Relaxed structures: IrCoCu2Al4

In IrCoCu2Al4, one Cu atom in 8 was replaced by Fe or Pd. All runs used one cell of 32 atoms, in which the atoms and the lattice relaxed.

Fe substituting for Cu in IrCoCu2Al4 (Cmm2), 1 in 8, spin-polarized, relaxed in PBEsol:
32
Lattice="-5.0229 -0.0052 5.0817 5.0229 0.0052 5.0817 5.0312 7.979 0" pbc="T T T"
Ir 2.517 3.999 1.628
Ir 5.029 7.969 1.628
Al -1.252 1.98 2.603
Al 1.258 1.995 2.621
Al 3.768 2.01 2.603
Al 1.262 5.984 2.581
Al 3.773 5.984 2.584
Al 6.285 5.984 2.581
Co -0.016 3.993 3.431
Co 5.03 4.002 3.431
Co 2.517 7.967 3.431
Co 7.563 7.975 3.431
Al 0.006 0.029 4.184
Al 2.509 3.96 4.184
Fe 1.258 1.995 5.049
Cu -1.274 1.988 5.084
Cu 3.79 2.001 5.084
Cu 1.263 5.97 5.067
Cu 3.773 5.984 5.058
Cu 6.284 5.998 5.067
Al 2.505 0.032 5.94
Al 0.011 3.957 5.94
Al 5.04 3.995 5.946
Al 2.507 7.974 5.946
Ir 2.548 3.997 6.722
Ir 4.998 7.971 6.722
Al 1.258 1.995 7.588
Al 3.773 5.984 7.675
Al 2.502 3.991 9.26
Al 5.045 7.978 9.26
Cu 1.258 1.995 10.126
Cu 3.773 5.984 10.158

Pd substituting for Cu in IrCoCu2Al4 (Cmm2), 1 in 8, relaxed in PBEsol:
32
Lattice="-5.0331 -0.0064 5.0972 5.0331 0.0064 5.0972 5.0432 8.003 0" pbc="T T T"
Ir 2.529 4.007 1.639
Ir 5.035 7.998 1.639
Al -1.254 2.007 2.61
Al 1.261 2.001 2.562
Al 3.775 1.995 2.61
Al 1.266 5.998 2.594
Al 3.782 6.002 2.591
Al 6.299 6.007 2.594
Co -0.013 4.036 3.415
Co 5.038 4.009 3.441
Co 2.527 7.996 3.441
Co 7.578 7.969 3.415
Al -0.01 0.009 4.199
Al 2.532 3.992 4.199
Cu -1.326 1.987 5.1
Pd 1.261 2.001 5.05
Cu 3.847 2.015 5.1
Cu 1.265 5.987 5.085
Cu 3.782 6.002 5.076
Cu 6.3 6.018 5.085
Al 2.516 0.017 5.958
Al 0.005 3.984 5.958
Al 5.047 4.021 5.966
Al 2.518 7.984 5.966
Ir 2.545 4.031 6.76
Ir 5.02 7.973 6.76
Al 1.261 2.001 7.662
Al 3.782 6.002 7.697
Al 2.519 4.012 9.294
Al 5.046 7.993 9.294
Cu 1.261 2.001 10.162
Cu 3.782 6.002 10.188
